Relaxed structures: W

The outermost plane of W on both faces of a (110) film of W was replaced by Ti, Nb or Ta. The film has 5 atoms in its cell. They relaxed, at the in-plane lattice that an earlier step gave it.

A (110) film of W, about 11 Å thick, relaxed in PBE (VASP):
5
Lattice="2.7563 0 0 -0.9188 2.5986 0 0 0 22.0093" pbc="T T F"
W 0.919 1.299 6.575
W 0 0 8.746
W 0.919 1.299 11.005
W 0 0 13.263
W 0.919 1.299 15.435

A (110) film of W, about 11 Å thick, with Ti for the outermost W, spin-polarized, relaxed in PBE (VASP):
5
Lattice="2.7563 0 0 -0.9188 2.5986 0 0 0 21.8418" pbc="T T F"
Ti 0.919 1.299 6.477
W 0 0 8.684
W 0.919 1.299 10.921
W 0 0 13.158
Ti 0.919 1.299 15.364

A (110) film of W, about 11 Å thick, with Nb for the outermost W, relaxed in PBE (VASP):
5
Lattice="2.7563 0 0 -0.9188 2.5986 0 0 0 21.8418" pbc="T T F"
Nb 0.919 1.299 6.391
W 0 0 8.679
W 0.919 1.299 10.921
W 0 0 13.163
Nb 0.919 1.299 15.451

A (110) film of W, about 11 Å thick, with Ta for the outermost W, relaxed in PBE (VASP):
5
Lattice="2.7563 0 0 -0.9188 2.5986 0 0 0 21.8418" pbc="T T F"
Ta 0.919 1.299 6.391
W 0 0 8.677
W 0.919 1.299 10.921
W 0 0 13.165
Ta 0.919 1.299 15.451
